Relaxed structures: Sc5Ag4Cd

In Sc5Ag4Cd, a fraction x of the Cd atoms was replaced by Tl. Every composition used one cell of 20 atoms with 2 of these sites, and the atoms and the lattice relaxed.

Sc5Ag4Cd (P4/mmm), relaxed in vdW-DF2 (VASP):
{"group": "P4/mmm", "cell": {"a": 3.516, "c": 17.717}, "sites": [["Ag", "2h", 0.5, 0.5, 0.0981], ["Ag", "2h", 0.5, 0.5, 0.2963], ["Cd", "1d", 0.5, 0.5, 0.5], ["Sc", "1a", 0, 0, 0], ["Sc", "2g", 0, 0, 0.1965], ["Sc", "2g", 0, 0, 0.3927]]}

Sc10Ag8TlCd (I4/mmm), relaxed in PBEsol (VASP):
{"group": "I4/mmm", "cell": {"a": 4.808, "c": 34.336}, "sites": [["Ag", "4e", 0, 0, 0.1022], ["Ag", "4e", 0, 0, 0.2014], ["Ag", "4e", 0, 0, 0.2988], ["Ag", "4e", 0, 0, 0.3964], ["Cd", "2a", 0, 0, 0], ["Sc", "4d", 0, 0.5, 0.25], ["Sc", "8g", 0, 0.5, 0.0547], ["Sc", "8g", 0, 0.5, 0.1522], ["Tl", "2b", 0, 0, 0.5]]}

Sc10Ag8TlCd (I4/mmm), relaxed in vdW-DF2 (VASP):
{"group": "I4/mmm", "cell": {"a": 4.975, "c": 35.664}, "sites": [["Ag", "4e", 0, 0, 0.1024], ["Ag", "4e", 0, 0, 0.2013], ["Ag", "4e", 0, 0, 0.2987], ["Ag", "4e", 0, 0, 0.3961], ["Cd", "2a", 0, 0, 0], ["Sc", "4d", 0, 0.5, 0.25], ["Sc", "8g", 0, 0.5, 0.055], ["Sc", "8g", 0, 0.5, 0.1523], ["Tl", "2b", 0, 0, 0.5]]}

Sc5Ag4Tl (P4/mmm), relaxed in PBEsol (VASP):
{"group": "P4/mmm", "cell": {"a": 3.402, "c": 17.246}, "sites": [["Ag", "2h", 0.5, 0.5, 0.0966], ["Ag", "2h", 0.5, 0.5, 0.2917], ["Sc", "1a", 0, 0, 0], ["Sc", "2g", 0, 0, 0.1945], ["Sc", "2g", 0, 0, 0.3889], ["Tl", "1d", 0.5, 0.5, 0.5]]}

Sc5Ag4Tl (P4/mmm), relaxed in vdW-DF2 (VASP):
{"group": "P4/mmm", "cell": {"a": 3.524, "c": 17.923}, "sites": [["Ag", "2h", 0.5, 0.5, 0.0966], ["Ag", "2h", 0.5, 0.5, 0.2907], ["Sc", "1a", 0, 0, 0], ["Sc", "2g", 0, 0, 0.194], ["Sc", "2g", 0, 0, 0.3877], ["Tl", "1d", 0.5, 0.5, 0.5]]}
